Orthorhombic Cs3K2RbS6 from first principles

This crystal was modelled from CsRbS2 (Imm2) by replacing 66.7% of the Rb by K in an ordered pattern.

The geometry is from r2SCAN (VASP, 450 eV cutoff) under symmetry constraints. Single-point runs followed with the hybrid HSE06 (Quantum ESPRESSO). Values from PBEsol (GPAW) and the machine-learned potential MACE-MPA-0 follow a separate relaxation.

Computing times, on virtual CPUs of a shared Intel Xeon server
Method | k-points | One run
r2SCAN (VASP) | 4×4×4 | not given
PBEsol (GPAW) | 4×4×4 | 4.8 min on 2 CPUs
HSE06 (Quantum ESPRESSO) | 2×2×2 | not given
MACE-MPA-0 | n/a | under 1 s on 1 CPU
One run is the wall time to compute the 12-atom cell from scratch, at fixed geometry with those k-points, plus any analysis of its bands, orbitals and charges, which differs between methods.

The HSE06 k-mesh misses a band edge, which was reached by a step of 0.18 eV along the r2SCAN bands. The formation energy's elemental references include the S8 molecule.

Property | r2SCAN | HSE06 | PBEsol | MACE-MPA-0
Band gap (eV) | 2.11 | 2.79 | 1.74 | n/a
Formation energy (eV/atom) | −1.099 | n/a | −0.958 | −0.930
Volume per atom (Å³) | 39.39 | n/a | 37.61 | 39.95
Bulk modulus (GPa) | 14 | n/a | 14 | 15
Harmonic-mean electron mass (m_e) | 0.714 | n/a | 0.717 | n/a
Shear modulus (GPa) | 4 | n/a | 4 | 5
Debye temperature from elasticity (K) | 120 | n/a | 125 | 139

In r2SCAN the gap is indirect; the valence edge is mainly S p; the conduction edge is mainly S p and S s.

At 0 K, PBEsol finds no imaginary vibration at the zone centre.

Orthorhombic, Imm2 (No. 44), with a = 7.245 Å, b = 14.982 Å, c = 8.708 Å
S 8e (0.354, 0.3300, 0.269), 4c (0.354, 0, 0.261)
K 4d (0, 0.3332, 0.556)
Rb 2a (0, 0, 0.543)
Cs 4d (0, 0.3356, 0.013), 2a (0, 0, 0.006)

Cs has 6 S at 3.39 to 3.47 Å; K has 6 S at 3.24 to 3.58 Å; Rb has 6 S at 3.39 to 3.55 Å.